Relaxed structures: WSeS

In WSeS, one S atom in 8 (site 1 of 2) was replaced by P, As or Br. All runs used one cell of 24 atoms, in which the atoms and the lattice relaxed.

P substituting for S (site 1 of 2) in WSeS (C2/m), 1 in 8, relaxed in PBE+D3(BJ):
24
Lattice="-3.2294 5.5778 -0.0707 -3.2294 -5.5778 0.0709 1.6144 2.627 12.3454" pbc="T T T"
Se -4.843 0.883 1.399
Se -1.615 0.885 1.395
S -3.231 -1.9 1.623
S -3.227 3.678 1.553
W -4.844 -0.956 3.147
W -1.614 -0.956 3.138
W -3.227 1.842 3.108
W -3.231 -3.736 3.179
S -4.844 0.925 4.634
S -1.614 0.918 4.637
Se -3.238 3.731 4.812
Se -3.22 -1.847 4.883
Se -3.227 1.696 7.512
Se -0.003 1.696 7.512
P -1.616 -1.094 7.728
S -1.615 4.484 7.684
W -1.615 0.788 9.236
W -3.233 3.58 9.204
W 0.002 3.579 9.203
W -1.615 6.368 9.162
S -3.242 1.731 10.751
S 0.011 1.731 10.751
Se -1.615 4.544 10.914
Se -1.615 -1.044 10.983

As substituting for S (site 1 of 2) in WSeS (C2/m), 1 in 8, relaxed in PBE+D3(BJ):
24
Lattice="-3.2342 5.5898 -0.0532 -3.2343 -5.5899 0.0534 1.6168 2.674 12.383" pbc="T T T"
Se -4.851 0.885 1.4
Se -1.617 0.883 1.398
S -3.235 -1.907 1.617
S -3.233 3.683 1.565
W -4.851 -0.964 3.138
W -1.617 -0.965 3.135
W -3.232 1.837 3.112
W -3.236 -3.753 3.165
S -4.851 0.914 4.636
S -1.617 0.908 4.639
Se -3.237 3.724 4.815
Se -3.231 -1.866 4.869
As -1.618 -1.04 7.619
Se -3.233 1.752 7.565
Se -0.002 1.752 7.565
S -1.618 4.548 7.745
W -1.618 6.429 9.227
W -1.618 0.855 9.289
W -3.225 3.629 9.262
W -0.011 3.629 9.262
S -3.249 1.779 10.802
S 0.013 1.779 10.802
Se -1.618 -1.004 10.998
Se -1.618 4.598 10.975

Br substituting for S (site 1 of 2) in WSeS (C2/m), 1 in 8, relaxed in PBE+D3(BJ):
24
Lattice="-3.217 5.5648 -0.0353 -3.2158 -5.5641 0.0345 1.6095 2.7056 12.6218" pbc="T T T"
Se -4.825 0.878 1.417
Se -1.607 0.875 1.424
S -3.214 -1.903 1.629
S -3.217 3.662 1.597
W -3.218 1.817 3.143
W -3.213 -3.747 3.177
W -4.823 -0.964 3.156
W -1.608 -0.969 3.163
S -4.824 0.896 4.684
S -1.608 0.897 4.681
Se -3.222 -1.879 4.894
Se -3.209 3.685 4.861
Br -1.611 -0.97 7.707
Se -3.223 1.797 7.748
Se 0.009 1.796 7.749
S -1.608 4.598 7.946
W -1.606 0.931 9.508
W -3.187 3.649 9.491
W -0.027 3.647 9.488
W -1.608 6.462 9.468
S -3.206 1.83 11.048
S -0.009 1.83 11.049
Se -1.607 -0.95 11.205
Se -1.607 4.606 11.218
